Monoclinic La6Te3SeS2 from first principles

The starting structure is a calculated one from the Alexandria database (agm004635589).

We optimised the atoms and lattice with plane-wave r2SCAN in VASP, keeping the symmetry. We then ran the hybrid HSE06 (VASP) on the result. For comparison we relaxed it with PBEsol (Quantum ESPRESSO).

Computing times, on virtual CPUs of a shared Intel Xeon server
Method | k-points | One run
r2SCAN (VASP) | 5×5×4 | not given
PBEsol (Quantum ESPRESSO) | 5×5×4 | 6 min on 8 CPUs
HLE17 (VASP) | 5×5×4 | not given
HSE06 (VASP) | 6×6×4 | not given
One run is the wall time to compute the 12-atom cell from scratch, at fixed geometry with those k-points, plus any analysis of its bands, orbitals and charges, which differs between methods. HSE06 (VASP) takes its exact exchange from every second k-point along each axis.

The formation energy's elemental references include the S8 molecule. HSE06 tends to make a metal's bands too wide and its moments too large, so a GGA is often nearer to measurement. The density of states is a broadened average over interpolated bands, and can be 20% or more from the value at the Fermi level itself.

The crystal is monoclinic (C2/m). Its primitive cell in extended XYZ format, in Å:
12
Lattice="3.7811 -6.553 0.0002 3.7811 6.553 0.0002 -2.5219 0 7.3091" pbc="T T T"
S 2.52 -4.364 3.655
S 2.52 4.364 3.655
Se 2.52 0 3.655
Te 0 0 0
Te 3.781 -2.149 0
Te 3.781 2.149 0
La -0.065 0 5.206
La 5.105 0 2.103
La 3.812 -2.239 5.22
La 1.228 2.239 2.089
La 1.228 -2.239 2.089
La 3.812 2.239 5.22

Property | r2SCAN | HSE06 | PBEsol
Formation energy (eV/atom) | −2.116 | n/a | −1.885
Volume per atom (Å³) | 30.18 | n/a | 28.87
Density of states within 0.4 eV of E_F (states/eV per atom) | 0.49 | 0.35 | 0.51

It has no band gap in r2SCAN, and the states at the Fermi level are mainly La d and La f. It has none in HSE06 either.

At 0 K, PBEsol in the program VASP finds no imaginary vibration at the zone centre.